WTiC2 (P-6)

The starting structure is that of TaN (P-62m), with N replaced by C and Ta replaced by equal parts of Ti and W in one ordered arrangement.

How was it computed?
The geometry is from r2SCAN (our DFT code, 500 eV cutoff) under symmetry constraints. Values from the hybrid HSE06 (our DFT code), PBEsol (our DFT code) and the machine-learned potential PET-OMat-S follow a separate relaxation.

Computing times, on virtual CPUs of a shared AMD EPYC server
Method | k-points | One run
r2SCAN (our DFT code) | 7×7×5 | 45 s on 1 CPU
PBEsol (our DFT code) | 7×7×5 | 29 s on 1 CPU
r2SCAN+SOC (our DFT code) | 7×7×5 | 1.9 min on 1 CPU
MS-PBEl (VASP) | 7×7×5 | not given
HSE03 (our DFT code) | 7×7×5 | 82 s on 4 CPUs
HSE06 (our DFT code) | 7×7×5 | 91 s on 4 CPUs
PET-OMat-S | n/a | under 1 s on 1 CPU
One run is the wall time to compute the 12-atom cell from scratch, at fixed geometry with those k-points, plus any analysis of its bands, orbitals and charges, which differs between methods.

The formation energy's elemental references include diamond-cubic C. HSE06 tends to make a metal's bands too wide and its moments too large, so a GGA is often nearer to measurement. The density of states is a broadened average over interpolated bands, and can be 20% or more from the value at the Fermi level itself.

Where are the atoms?
Hexagonal, P-6 (No. 174), with a = 5.182 Å, c = 5.782 Å
C 6l (0.4070, 0.0026, 0.251)
Ti 2g (0, 0, 0.231), 1d (1/3, 2/3, 1/2)
W 1c (1/3, 2/3, 0), 1e (2/3, 1/3, 0), 1f (2/3, 1/3, 1/2)

What does the calculation predict?
Property | r2SCAN | HSE06 | PBEsol | PET-OMat-S
Formation energy (eV/atom) | −0.058 | 0.010 | −0.013 | −0.067
Volume per atom (Å³) | 11.21 | 11.06 | 11.00 | 11.28
Bulk modulus (GPa) | n/a | n/a | 276 | 258
Density of states within 0.4 eV of E_F (states/eV per atom) | 0.55 | 0.36 | 0.62 | n/a
Shear modulus (GPa) | n/a | n/a | 67 | 109
Debye temperature from elasticity (K) | n/a | n/a | 398 | 505
Highest phonon at Γ (cm⁻¹) | n/a | n/a | 846 | 812

It has no band gap in r2SCAN, and the states at the Fermi level are mainly Ti d and C p. It has none in HSE03 or HSE06 either.

What is known of its stability?
At 0 K, PBEsol finds an imaginary vibration in a supercell of 96 atoms, which may only come from too few k-points.